Relaxed structures: MgCu2

A uniaxial stress strained MgCu2 along [100]. Positive strain is tensile. The atoms and the rest of the lattice relaxed, so that the only stress is the imposed one.

MgCu2 (I4/mmm), unstable to distortion according to a learned potential, relaxed in PBE (GPAW) (doubtful):
{"group": "I4/mmm", "cell": {"a": 3.122, "c": 8.873}, "sites": [["Cu", "4e", 0, 0, 0.3197], ["Mg", "2a", 0, 0, 0]]}

MgCu2 (I4/mmm), -3% uniaxial strain along [100], relaxed in PBE (GPAW) (doubtful):
{"group": "Immm", "cell": {"a": 3.029, "b": 3.265, "c": 8.751}, "sites": [["Cu", "4i", 0, 0, 0.32], ["Mg", "2a", 0, 0, 0]]}

MgCu2 (I4/mmm), -1.5% uniaxial strain along [100], relaxed in PBE (GPAW) (doubtful):
{"group": "Immm", "cell": {"a": 3.076, "b": 3.21, "c": 8.778}, "sites": [["Cu", "4i", 0, 0, 0.3199], ["Mg", "2a", 0, 0, 0]]}

MgCu2 (I4/mmm), +1.5% uniaxial strain along [100], relaxed in PBE (GPAW) (doubtful):
{"group": "Immm", "cell": {"a": 3.046, "b": 3.169, "c": 8.949}, "sites": [["Cu", "4i", 0, 0, 0.3196], ["Mg", "2a", 0, 0, 0]]}

MgCu2 (I4/mmm), +3% uniaxial strain along [100], relaxed in PBE (GPAW) (doubtful):
{"group": "Immm", "cell": {"a": 3.036, "b": 3.216, "c": 8.848}, "sites": [["Cu", "4i", 0, 0, 0.3198], ["Mg", "2a", 0, 0, 0]]}

MgCu2 (I4/mmm), +3% uniaxial strain along [100], other dimensions held, relaxed in PBE (GPAW) (doubtful):
{"group": "Immm", "cell": {"a": 3.123, "b": 3.216, "c": 8.871}, "sites": [["Cu", "4i", 0, 0, 0.3186], ["Mg", "2a", 0, 0, 0]]}
